Relaxed structures: PbTiO3

In PbTiO3, one O atom in 18 (1-fold site) was replaced by Si or Ge. All runs used one cell of 30 atoms, in which the atoms and the lattice relaxed.

Si substituting for O (1-fold site) in PbTiO3 (P4mm), 1 in 18, spin-polarized, relaxed in HSE06:
30
Lattice="3.7968 3.8006 5.0077 -3.7968 3.8006 -5.0077 -3.8262 0 10.0436" pbc="T T T"
O -1.845 5.701 -0.957
Si -2.035 1.9 -0.705
Pb -0.069 0.035 0.241
Pb -0.069 3.766 0.241
Pb -3.832 3.819 0.454
O -0.02 5.701 1.731
O 0.009 1.9 1.891
O -5.752 3.796 1.959
O -1.906 3.83 1.978
Ti -1.882 1.9 2.48
Ti -1.871 5.701 2.539
O -1.877 1.9 4.19
O -1.729 5.701 4.252
Pb -3.709 3.854 5.266
Pb -0.035 3.783 5.462
O -3.788 1.9 6.679
O -5.691 3.823 6.697
O -3.786 5.701 6.855
O -1.955 3.805 6.967
O 1.89 3.771 6.985
O -0.062 5.701 7.024
O -0.019 1.9 7.136
Ti -1.935 1.9 7.512
Ti -1.932 5.701 7.563
O -2.096 1.9 9.207
O -1.966 5.701 9.288
Pb 0.088 3.747 10.273
O -1.894 3.778 11.705
Ti -1.919 5.701 11.933
Ti -1.917 1.9 12.393

Si substituting for O (1-fold site) in PbTiO3 (P4mm), 1 in 18, spin-polarized, relaxed in PBEsol:
30
Lattice="3.803 3.8121 4.769 -3.803 3.8121 -4.769 -3.8341 0 9.5661" pbc="T T T"
O -1.888 5.718 -0.81
Si -2.053 1.906 -0.665
Pb -0.089 0.036 0.15
Pb -0.089 3.776 0.15
Pb -3.842 3.858 0.335
O -0.045 5.718 1.64
O 0.003 1.906 1.826
O -5.755 3.801 1.863
O -1.91 3.836 1.939
Ti -1.899 1.906 2.37
Ti -1.858 5.718 2.408
O -1.827 1.906 4.132
O -1.737 5.718 4.16
Pb -3.699 3.889 4.917
Pb -0.039 3.767 5.104
O -3.788 1.906 6.363
O -5.705 3.846 6.378
O -3.793 5.718 6.52
O -1.952 3.823 6.631
O 1.893 3.789 6.708
O -0.01 1.906 6.772
O -0.056 5.718 6.792
Ti -1.936 1.906 7.119
Ti -1.924 5.718 7.198
O -2.082 1.906 8.841
O -2.001 5.718 8.962
Pb 0.104 3.735 9.686
O -1.902 3.778 11.147
Ti -1.902 5.718 11.249
Ti -1.935 1.906 11.782

Si substituting for O (1-fold site) in PbTiO3 (P4mm), 1 in 18, spin-polarized, relaxed in r2SCAN:
30
Lattice="3.8147 3.8219 4.8631 -3.8147 3.8219 -4.8631 -3.8463 0 9.7552" pbc="T T T"
O -1.876 5.733 -0.861
Si -2.047 1.911 -0.685
Pb -0.078 0.032 0.182
Pb -0.078 3.79 0.182
Pb -3.853 3.853 0.383
O -0.04 5.733 1.66
O 0.004 1.911 1.861
O -5.778 3.812 1.899
O -1.916 3.847 1.961
Ti -1.896 1.911 2.424
Ti -1.87 5.733 2.46
O -1.859 1.911 4.167
O -1.741 5.733 4.201
Pb -3.719 3.891 5.053
Pb -0.038 3.791 5.246
O -3.803 1.911 6.48
O -5.722 3.854 6.495
O -3.805 5.733 6.656
O -1.963 3.831 6.762
O 1.899 3.797 6.824
O -0.015 1.911 6.908
O -0.059 5.733 6.885
Ti -1.945 1.911 7.271
Ti -1.935 5.733 7.347
O -2.094 1.911 8.986
O -1.994 5.733 9.102
Pb 0.095 3.753 9.916
O -1.907 3.79 11.358
Ti -1.918 5.733 11.517
Ti -1.937 1.911 12.026

Si substituting for O (1-fold site) in PbTiO3 (P4mm), 1 in 18, spin-polarized, relaxed in r2SCAN+rVV10:
30
Lattice="3.8133 3.8245 4.7246 -3.8133 3.8245 -4.7246 -3.8494 0 9.4807" pbc="T T T"
O -1.883 5.737 -0.783
Si -2.05 1.912 -0.63
Pb -0.077 0.025 0.135
Pb -0.077 3.799 0.135
Pb -3.858 3.879 0.317
O -0.046 5.737 1.619
O 0.006 1.912 1.83
O -5.774 3.815 1.835
O -1.913 3.849 1.939
Ti -1.9 1.912 2.358
Ti -1.864 5.737 2.391
O -1.837 1.912 4.123
O -1.751 5.737 4.144
Pb -3.727 3.9 4.855
Pb -0.045 3.77 5.042
O -3.808 1.912 6.305
O -5.725 3.857 6.32
O -3.811 5.737 6.455
O -1.961 3.834 6.559
O -0.012 1.912 6.696
O 1.901 3.8 6.664
O -0.053 5.737 6.74
Ti -1.952 1.912 7.04
Ti -1.93 5.737 7.113
O -2.084 1.912 8.762
O -2.016 5.737 8.875
Pb 0.087 3.749 9.579
O -1.912 3.792 11.045
Ti -1.915 5.737 11.167
Ti -1.946 1.912 11.678

Ge substituting for O (1-fold site) in PbTiO3 (P4mm), 1 in 18, spin-polarized, relaxed in HSE06:
30
Lattice="3.7999 3.8015 5.0483 -3.7999 3.8015 -5.0483 -3.8234 0 10.1239" pbc="T T T"
O -1.851 5.702 -0.988
Ge -2.048 1.901 -0.72
Pb -0.059 0.027 0.255
Pb -0.059 3.774 0.255
Pb -3.837 3.832 0.486
O -0.018 5.702 1.748
O 0.01 1.901 1.897
O -5.757 3.799 1.98
O -1.91 3.833 1.994
Ti -1.882 1.901 2.498
Ti -1.867 5.702 2.566
O -1.873 1.901 4.204
O -1.723 5.702 4.277
Pb -3.701 3.856 5.315
Pb -0.038 3.771 5.534
O -3.783 1.901 6.723
O -5.685 3.824 6.739
O -3.784 5.702 6.897
O -1.958 3.804 7.028
O 1.89 3.77 7.042
O -0.061 5.702 7.082
O -0.02 1.901 7.213
Ti -1.937 1.901 7.582
Ti -1.932 5.702 7.624
O -2.103 1.901 9.276
O -1.968 5.702 9.348
Pb 0.099 3.747 10.364
O -1.885 3.779 11.787
Ti -1.909 5.702 12.021
Ti -1.912 1.901 12.485

Ge substituting for O (1-fold site) in PbTiO3 (P4mm), 1 in 18, spin-polarized, relaxed in PBEsol:
30
Lattice="3.8026 3.8125 4.7972 -3.8026 3.8125 -4.7972 -3.8371 0 9.6284" pbc="T T T"
O -1.873 5.719 -0.837
Ge -2.064 1.906 -0.697
Pb -0.088 0.028 0.161
Pb -0.088 3.785 0.161
Pb -3.85 3.861 0.367
O -0.049 5.719 1.641
O 0 1.906 1.837
O -5.763 3.801 1.888
O -1.914 3.837 1.955
Ti -1.893 1.906 2.39
Ti -1.856 5.719 2.432
O -1.829 1.906 4.147
O -1.728 5.719 4.183
Pb -3.693 3.895 4.954
Pb -0.048 3.764 5.164
O -3.785 1.906 6.391
O -5.704 3.848 6.405
O -3.79 5.719 6.559
O -1.961 3.824 6.685
O -0.015 1.906 6.834
O 1.888 3.788 6.752
O -0.062 5.719 6.838
Ti -1.942 1.906 7.176
Ti -1.927 5.719 7.254
O -2.093 1.906 8.894
O -2.012 5.719 9.022
Pb 0.11 3.73 9.751
O -1.901 3.777 11.202
Ti -1.897 5.719 11.292
Ti -1.937 1.906 11.849

Ge substituting for O (1-fold site) in PbTiO3 (P4mm), 1 in 18, spin-polarized, relaxed in r2SCAN:
30
Lattice="3.8129 3.8237 4.8838 -3.8129 3.8237 -4.8838 -3.849 0 9.8034" pbc="T T T"
O -1.868 5.736 -0.883
Ge -2.059 1.912 -0.697
Pb -0.073 0.022 0.189
Pb -0.073 3.801 0.189
Pb -3.863 3.864 0.407
O -0.041 5.736 1.662
O 0.004 1.912 1.864
O -5.782 3.815 1.92
O -1.917 3.85 1.972
Ti -1.893 1.912 2.436
Ti -1.869 5.736 2.477
O -1.852 1.912 4.178
O -1.737 5.736 4.218
Pb -3.718 3.896 5.082
Pb -0.051 3.784 5.291
O -3.801 1.912 6.507
O -5.721 3.856 6.518
O -3.804 5.736 6.679
O -1.969 3.832 6.804
O 1.896 3.797 6.856
O -0.065 5.736 6.922
O -0.02 1.912 6.954
Ti -1.95 1.912 7.316
Ti -1.937 5.736 7.387
O -2.097 1.912 9.03
O -2.003 5.736 9.143
Pb 0.095 3.752 9.966
O -1.908 3.791 11.402
Ti -1.915 5.736 11.56
Ti -1.941 1.912 12.076

Ge substituting for O (1-fold site) in PbTiO3 (P4mm), 1 in 18, spin-polarized, relaxed in r2SCAN+rVV10:
30
Lattice="3.8141 3.8263 4.741 -3.8141 3.8263 -4.741 -3.8528 0 9.5189" pbc="T T T"
O -1.88 5.739 -0.803
Ge -2.06 1.913 -0.642
Pb -0.074 0.015 0.142
Pb -0.074 3.811 0.142
Pb -3.869 3.89 0.337
O -0.047 5.739 1.617
O 0.004 1.913 1.832
O -5.781 3.817 1.853
O -1.916 3.852 1.948
Ti -1.9 1.913 2.368
Ti -1.861 5.739 2.404
O -1.836 1.913 4.131
O -1.748 5.739 4.157
Pb -3.724 3.906 4.879
Pb -0.055 3.763 5.078
O -3.806 1.913 6.327
O -5.727 3.86 6.337
O -3.811 5.739 6.475
O -1.967 3.835 6.594
O -0.016 1.913 6.737
O 1.898 3.8 6.689
O -0.061 5.739 6.77
Ti -1.954 1.913 7.079
Ti -1.932 5.739 7.147
O -2.086 1.913 8.799
O -2.024 5.739 8.912
Pb 0.09 3.746 9.619
O -1.913 3.793 11.077
Ti -1.907 5.739 11.192
Ti -1.951 1.913 11.716
